Computed properties of Cu2Au2InSb (Imm2)

Cu2Au2InSb was modelled from Cu4InSb (F-43m) by replacing 50% of the Cu by Au in an ordered pattern.

Method
VASP relaxed the cell in r2SCAN, with PBE PAW potentials (Cu, In_d, Sb, Au), a 500 eV cutoff, Gaussian smearing of 0.1 eV. A copy was also relaxed with PBEsol (VASP) and the machine-learned potential PET-MAD-S 1.6.

Computing times, on virtual CPUs of a shared Intel Xeon server
Method | k-points | One run
r2SCAN (VASP) | 10×10×10 | not given
r2SCAN (GPAW) | 10×10×10 | 5 min on 8 CPUs
PBEsol (VASP) | 10×10×10 | not given
TASK (VASP) | 10×10×10 | not given
HSE06 (VASP) | 6×6×6 | not given
PET-MAD-S 1.6 | n/a | under 1 s on 1 CPU
One run is the wall time to compute the 6-atom cell from scratch, at fixed geometry with those k-points, plus any analysis of its bands, orbitals and charges, which differs between methods.

A machine-learned potential finds that this structure, once disturbed, distorts and gains at least 11 meV per atom. The density of states is a broadened average over interpolated bands, and can be 20% or more from the value at the Fermi level itself.

Properties
Property | Method and value
Formation energy (eV/atom) | r2SCAN gives 0.030, PBEsol gives −0.013, PET-MAD-S 1.6 gives 0.050
Volume per atom (Å³) | r2SCAN gives 18.03, PBEsol gives 17.55, PET-MAD-S 1.6 gives 18.03
Density of states within 0.4 eV of E_F (states/eV per atom) | r2SCAN gives 0.28, PBEsol gives 0.29

It has no band gap in r2SCAN.

Stability
At 0 K, PET-MAD-S 1.6 finds it unstable, with imaginary vibration at the zone centre (down to 46i cm⁻¹). In r2SCAN it is unstable against its elements.

Structure
The crystal is orthorhombic (Imm2). Its primitive cell in fractional coordinates:
a, b, c = 5.273, 5.273, 5.43 Å; α, β, γ = 59.01°, 59.01°, 64.63°
Au 0.3806 0.8791 0.3701
Au 0.8791 0.3806 0.3701
Cu 0.3745 0.3745 0.8716
Cu 0.3745 0.3745 0.3793
In 0.0105 0.0105 0.9895
Sb 0.7307 0.7307 0.7693